Relaxed structures: Na

In pure Na, every Na atom was replaced by Li, Mg or Ag. Each began in the structure of Na, and the atoms and the lattice relaxed within its symmetry.

Na (Im-3m), relaxed in PBEsol+SOC (VASP):
{"group": "Im-3m", "cell": {"a": 4.154}, "sites": [["Na", "2a", 0, 0, 0]]}

Na (Im-3m), relaxed in r2SCAN+D3(BJ) (GPAW):
{"group": "Im-3m", "cell": {"a": 4.169}, "sites": [["Na", "2a", 0, 0, 0]]}

Na (Im-3m), relaxed in rev-vdW-DF2 (CP2K):
{"group": "Im-3m", "cell": {"a": 4.193}, "sites": [["Na", "2a", 0, 0, 0]]}

Li (Im-3m), relaxed in PBEsol+SOC (VASP):
{"group": "Im-3m", "cell": {"a": 3.446}, "sites": [["Li", "2a", 0, 0, 0]]}

Li (Im-3m), relaxed in r2SCAN+D3(BJ) (GPAW):
{"group": "Im-3m", "cell": {"a": 3.434}, "sites": [["Li", "2a", 0, 0, 0]]}

Li (Im-3m), relaxed in rev-vdW-DF2 (CP2K):
{"group": "Im-3m", "cell": {"a": 3.468}, "sites": [["Li", "2a", 0, 0, 0]]}

Mg (Im-3m), unstable to distortion according to a learned potential, relaxed in PBEsol+SOC (VASP):
{"group": "Im-3m", "cell": {"a": 3.552}, "sites": [["Mg", "2a", 0, 0, 0]]}

Mg (Im-3m), unstable to distortion according to a learned potential, relaxed in r2SCAN+D3(BJ) (GPAW):
{"group": "Im-3m", "cell": {"a": 3.529}, "sites": [["Mg", "2a", 0, 0, 0]]}

Mg (Im-3m), unstable to distortion according to a learned potential, relaxed in rev-vdW-DF2 (CP2K):
{"group": "Im-3m", "cell": {"a": 3.61}, "sites": [["Mg", "2a", 0, 0, 0]]}

Ag (Im-3m), unstable to distortion according to a learned potential, relaxed in PBEsol+SOC (VASP):
{"group": "Im-3m", "cell": {"a": 3.224}, "sites": [["Ag", "2a", 0, 0, 0]]}

Ag (Im-3m), unstable to distortion according to a learned potential, relaxed in rev-vdW-DF2 (CP2K):
{"group": "Im-3m", "cell": {"a": 3.282}, "sites": [["Ag", "2a", 0, 0, 0]]}
